Monoclinic AlGaIn6N6As2 from first principles

AlGaIn6N6As2 was built from AlB3N3As (Pm; itself made from BN by substitution) by replacing B by In, then replacing 50% of the Al by Ga in an ordered pattern.

How was it computed?
VASP relaxed the cell in r2SCAN+rVV10, with PBE PAW potentials (N, Al, Ga_d, As, In_d), a 520 eV cutoff, Gaussian smearing of 0.1 eV. A copy was also relaxed with rev-vdW-DF2 (VASP).

Computing times, on virtual CPUs of a shared Intel Xeon server
Method | k-points | One run
r2SCAN+rVV10 (VASP) | 6×6×6 | 4.8 min on 16 CPUs
rev-vdW-DF2 (VASP) | 6×6×6 | 3 min on 16 CPUs
SCAN (VASP) | 6×6×6 | 5.1 min on 16 CPUs
MS1 (VASP) | 6×6×6 | 6 min on 12 CPUs
HSE06 (VASP) | 6×6×6 | 3.1 h on 16 CPUs
One run is the wall time to compute the 16-atom cell from scratch, at fixed geometry with those k-points, plus any analysis of its bands, orbitals and charges, which differs between methods. HSE06 (VASP) takes its exact exchange from every second k-point along each axis.

Optical values are for the mean permittivity over polarisations, from direct transitions, broadened by 0.1 eV or more, and lack excitons, local fields and phonons. They have a k-mesh of their own (8×8×8), which can leave them a few per cent off. Free electrons have Gaussian fillings of 0.2 eV here, and an assumed damping of 0.1 eV. In tests on transparent crystals, the index at 589 nm was typically 11% too high in PBEsol and 6% too high in r2SCAN. In tests on known metals, the reflectance of orange or red light was typically 5 points off, but up to 30 in coloured ones such as copper and gold. In tests on known crystals, the index and extinction at 193 nm were typically 0.1 off, and at times 0.6. The density of states is a broadened average over interpolated bands, and can be 20% or more from the value at the Fermi level itself.

Where are the atoms?
The crystal is monoclinic (Cm). Its primitive cell in extended XYZ format, in Å:
16
Lattice="-0.9755 3.5324 5.7887 -0.9755 -3.5324 5.7887 6.3001 3.5324 1.4045" pbc="T T T"
In 0.341 1.766 3.178
In -0.635 1.766 8.967
In 1.751 -1.74 6.49
In 1.751 1.74 6.49
In 2.703 3.532 9.175
In 3.632 3.532 3.469
N -0.091 1.712 5.396
N -0.091 -1.712 5.396
N 5.884 3.532 3.478
N 4.97 3.532 9.216
N 2.514 1.769 2.846
N 1.539 1.763 8.635
Ga 0.078 0 0.187
Al -0.854 0 5.981
As 3.499 0 5.943
As 3.452 3.532 6.025

What does the calculation predict?
Property | r2SCAN+rVV10 | rev-vdW-DF2
Formation energy (eV/atom) | −0.220 | −0.078
Volume per atom (Å³) | 16.71 | 17.09
Reflectance at 589 nm (%) | 24.6 | 27.8
Refractive index at 589 nm | 2.94 | 3.13
Extinction coefficient at 193 nm | 1.68 | 1.77
Density of states within 0.4 eV of E_F (states/eV per atom) | 0.08 | 0.11

It has no band gap in r2SCAN+rVV10. It has none in HSE06 either.